Tetragonal Cs3AgAuI from first principles

Cs3AgAuI was derived from Cs3Au2I (P4/mmm) by replacing 50% of the Au by Ag in an ordered pattern.

r2SCAN: meta-GGA DFT (our DFT code), gave the structure
PBEsol: plane-wave DFT (our DFT code), relaxed for itself
MACE-MPA-0+D3(BJ): machine-learned potential, relaxed for itself

Computing times, on virtual CPUs of a shared AMD EPYC server
Method | k-points | One run
r2SCAN (our DFT code) | 4×4×4 | 80 s on 1 CPU
PBEsol (our DFT code) | 4×4×4 | 42 s on 1 CPU
SCAN (VASP) | 4×4×4 | not given
MS-PBEl (VASP) | 4×4×4 | not given
HSE06 (our DFT code) | 3×3×3 | 47 s on 4 CPUs
DSH (our DFT code) | 3×3×3 | 63 s on 4 CPUs
MACE-MPA-0+D3(BJ) | n/a | under 1 s on 1 CPU
One run is the wall time to compute the 12-atom cell from scratch, at fixed geometry with those k-points, plus any analysis of its bands, orbitals and charges, which differs between methods. One run of DSH (our DFT code) leaves out the run for its permittivity.

Spin-orbit coupling is left out of the properties listed below, though the crystal holds I. The formation energy's elemental references include the I2 molecule.

The crystal is tetragonal (I4/mmm). Its primitive cell in extended XYZ format, in Å:
12
Lattice="-4.462 4.462 0 -4.462 -4.462 0 4.462 0 13.2832" pbc="T T T"
I -2.231 -2.231 6.642
I -2.231 2.231 6.642
Cs 0 0 0
Cs -4.462 0 0
Cs 0 0 4.307
Cs -4.462 0 4.307
Cs 0 0 8.976
Cs -4.462 0 8.976
Ag -2.231 -2.231 2.078
Ag -2.231 -2.231 11.205
Au -2.231 2.231 2.074
Au -2.231 2.231 11.21

At 0 K, r2SCAN finds no imaginary vibration at the zone centre. Its r2SCAN energy of mixing from Cs3Au2I and Cs3Ag2I in the P4/mmm structure is +3 meV/atom.

Property | Method and value
Band gap (eV) | r2SCAN gives 1.14, PBEsol gives 0.77
Formation energy (eV/atom) | r2SCAN gives −0.710, PBEsol gives −0.553, MACE-MPA-0+D3(BJ) gives −0.632
Volume per atom (Å³) | r2SCAN gives 44.08, PBEsol gives 40.82, MACE-MPA-0+D3(BJ) gives 41.99
Mean static permittivity | r2SCAN gives 8.5

In r2SCAN the gap is indirect; the valence edge is mainly Ag s and Au s. MS-PBEl in the program VASP disagrees on the volume per atom, giving 49.91 Å³.